Relaxed structures: In3GaO6

In In3GaO6, every O atom was replaced by S or Se. Each began in the structure of In3GaO6, and the atoms and the lattice relaxed within its symmetry.

In3GaO6 (R3), relaxed in PBE (Quantum ESPRESSO):
{"group": "R3", "cell": {"a": 5.441, "c": 14.408}, "sites": [["Ga", "3a", 0, 0, 0.3528], ["In", "3a", 0, 0, 0.1387], ["In", "3a", 0, 0, 0.6425], ["In", "3a", 0, 0, 0.8581], ["O", "9b", 0.0385, 0.3442, 0.4155], ["O", "9b", 0.0498, 0.6733, 0.9205]]}

In3GaO6 (R3), relaxed in PBE+D3(BJ) (VASP):
{"group": "R3", "cell": {"a": 5.428, "c": 14.323}, "sites": [["Ga", "3a", 0, 0, 0.3527], ["In", "3a", 0, 0, 0.1381], ["In", "3a", 0, 0, 0.642], ["In", "3a", 0, 0, 0.8581], ["O", "9b", 0.0391, 0.3435, 0.4157], ["O", "9b", 0.0508, 0.6739, 0.9207]]}

In3GaO6 (R3), relaxed in vdW-DF-cx (SIESTA):
{"group": "R3", "cell": {"a": 5.443, "c": 14.253}, "sites": [["Ga", "3a", 0, 0, 0.3532], ["In", "3a", 0, 0, 0.1368], ["In", "3a", 0, 0, 0.6409], ["In", "3a", 0, 0, 0.8592], ["O", "9b", 0.0412, 0.3453, 0.4159], ["O", "9b", 0.0526, 0.6738, 0.9207]]}

In3GaS6 (R3), relaxed in PBE+D3(BJ) (VASP):
{"group": "R3", "cell": {"a": 6.491, "c": 17.348}, "sites": [["Ga", "3a", 0, 0, 0.6478], ["In", "3a", 0, 0, 0.1427], ["In", "3a", 0, 0, 0.355], ["In", "3a", 0, 0, 0.8602], ["S", "9b", 0.0034, 0.7121, 0.7474], ["S", "9b", 0.0152, 0.3707, 0.9174]]}

In3GaS6 (R3), relaxed in vdW-DF-cx (SIESTA):
{"group": "R3", "cell": {"a": 6.544, "c": 17.463}, "sites": [["Ga", "3a", 0, 0, 0.3529], ["In", "3a", 0, 0, 0.1396], ["In", "3a", 0, 0, 0.6446], ["In", "3a", 0, 0, 0.8578], ["S", "9b", 0.0391, 0.351, 0.416], ["S", "9b", 0.0466, 0.6699, 0.919]]}

In3GaSe6 (R3), relaxed in PBE+D3(BJ) (VASP):
{"group": "R3", "cell": {"a": 6.836, "c": 18.277}, "sites": [["Ga", "3a", 0, 0, 0.3525], ["In", "3a", 0, 0, 0.1394], ["In", "3a", 0, 0, 0.6452], ["In", "3a", 0, 0, 0.858], ["Se", "9b", 0.0389, 0.3513, 0.4161], ["Se", "9b", 0.0455, 0.669, 0.9188]]}

In3GaSe6 (R3), relaxed in vdW-DF-cx (SIESTA):
{"group": "R3", "cell": {"a": 6.894, "c": 18.468}, "sites": [["Ga", "3a", 0, 0, 0.6484], ["In", "3a", 0, 0, 0.1435], ["In", "3a", 0, 0, 0.3537], ["In", "3a", 0, 0, 0.8589], ["Se", "9b", 0.0025, 0.7109, 0.748], ["Se", "9b", 0.0185, 0.3715, 0.9172]]}
